Relaxed structures: P3N5

Biaxial strain was applied to P3N5 in the (001) plane. Positive strain is tensile. The atoms and the rest of the lattice relaxed, so that the only stress is the imposed one.

P3N5 (Imm2), relaxed in LDA (VASP):
{"group": "Imm2", "cell": {"a": 2.61, "b": 12.804, "c": 4.357}, "sites": [["N", "2b", 0, 0.5, 0.0149], ["N", "4d", 0, 0.1041, 0.0852], ["N", "4d", 0, 0.2228, 0.7192], ["P", "2a", 0, 0, 0.3124], ["P", "4d", 0, 0.3188, 0.4496]]}

P3N5 (Imm2), relaxed in rSCAN (VASP):
{"group": "Imm2", "cell": {"a": 2.608, "b": 12.881, "c": 4.413}, "sites": [["N", "2b", 0, 0.5, 0.0002], ["N", "4d", 0, 0.1038, 0.0803], ["N", "4d", 0, 0.2249, 0.7294], ["P", "2a", 0, 0, 0.3037], ["P", "4d", 0, 0.3177, 0.456]]}

P3N5 (Imm2), -1.2% biaxial strain in the (001) plane, relaxed in LDA (VASP):
{"group": "Imm2", "cell": {"a": 2.579, "b": 12.65, "c": 4.374}, "sites": [["N", "2b", 0, 0.5, 0.0209], ["N", "4d", 0, 0.1039, 0.0862], ["N", "4d", 0, 0.2217, 0.7157], ["P", "2a", 0, 0, 0.316], ["P", "4d", 0, 0.319, 0.4473]]}

P3N5 (Imm2), -1.2% biaxial strain in the (001) plane, relaxed in rSCAN (VASP):
{"group": "Imm2", "cell": {"a": 2.576, "b": 12.727, "c": 4.431}, "sites": [["N", "2a", 0, 0, 0.006], ["N", "4d", 0, 0.2762, 0.726], ["N", "4d", 0, 0.3964, 0.0813], ["P", "2b", 0, 0.5, 0.3071], ["P", "4d", 0, 0.1821, 0.4538]]}

P3N5 (Imm2), -2.4% biaxial strain in the (001) plane, relaxed in LDA (VASP):
{"group": "Imm2", "cell": {"a": 2.547, "b": 12.496, "c": 4.392}, "sites": [["N", "2b", 0, 0.5, 0.0268], ["N", "4d", 0, 0.1038, 0.0874], ["N", "4d", 0, 0.2205, 0.7121], ["P", "2a", 0, 0, 0.3195], ["P", "4d", 0, 0.3193, 0.445]]}

P3N5 (Imm2), -2.4% biaxial strain in the (001) plane, relaxed in rSCAN (VASP):
{"group": "Imm2", "cell": {"a": 2.545, "b": 12.572, "c": 4.45}, "sites": [["N", "2b", 0, 0.5, 0.0114], ["N", "4d", 0, 0.1035, 0.0822], ["N", "4d", 0, 0.2228, 0.7229], ["P", "2a", 0, 0, 0.3103], ["P", "4d", 0, 0.3181, 0.4517]]}

P3N5 (Imm2), -3.6% biaxial strain in the (001) plane, relaxed in LDA (VASP):
{"group": "Imm2", "cell": {"a": 2.516, "b": 12.343, "c": 4.409}, "sites": [["N", "2b", 0, 0.5, 0.0325], ["N", "4d", 0, 0.1037, 0.0886], ["N", "4d", 0, 0.2193, 0.7086], ["P", "2a", 0, 0, 0.3228], ["P", "4d", 0, 0.3195, 0.4428]]}

P3N5 (Imm2), -3.6% biaxial strain in the (001) plane, relaxed in rSCAN (VASP):
{"group": "Imm2", "cell": {"a": 2.514, "b": 12.418, "c": 4.469}, "sites": [["N", "2b", 0, 0.5, 0.0166], ["N", "4d", 0, 0.1033, 0.0832], ["N", "4d", 0, 0.2217, 0.7199], ["P", "2a", 0, 0, 0.3134], ["P", "4d", 0, 0.3183, 0.4496]]}

P3N5 (Imm2), -3.6% biaxial strain in the (001) plane, other dimensions held, relaxed in LDA (VASP):
{"group": "Imm2", "cell": {"a": 2.516, "b": 12.343, "c": 4.357}, "sites": [["N", "2a", 0, 0, 0.0388], ["N", "4d", 0, 0.2816, 0.7039], ["N", "4d", 0, 0.3962, 0.0905], ["P", "2b", 0, 0.5, 0.3265], ["P", "4d", 0, 0.18, 0.4406]]}

P3N5 (Imm2), -3.6% biaxial strain in the (001) plane, other dimensions held, relaxed in rSCAN (VASP):
{"group": "Imm2", "cell": {"a": 2.514, "b": 12.418, "c": 4.413}, "sites": [["N", "2a", 0, 0, 0.9768], ["N", "4d", 0, 0.2795, 0.2853], ["N", "4d", 0, 0.3966, 0.9146], ["P", "2b", 0, 0.5, 0.6826], ["P", "4d", 0, 0.1812, 0.5527]]}
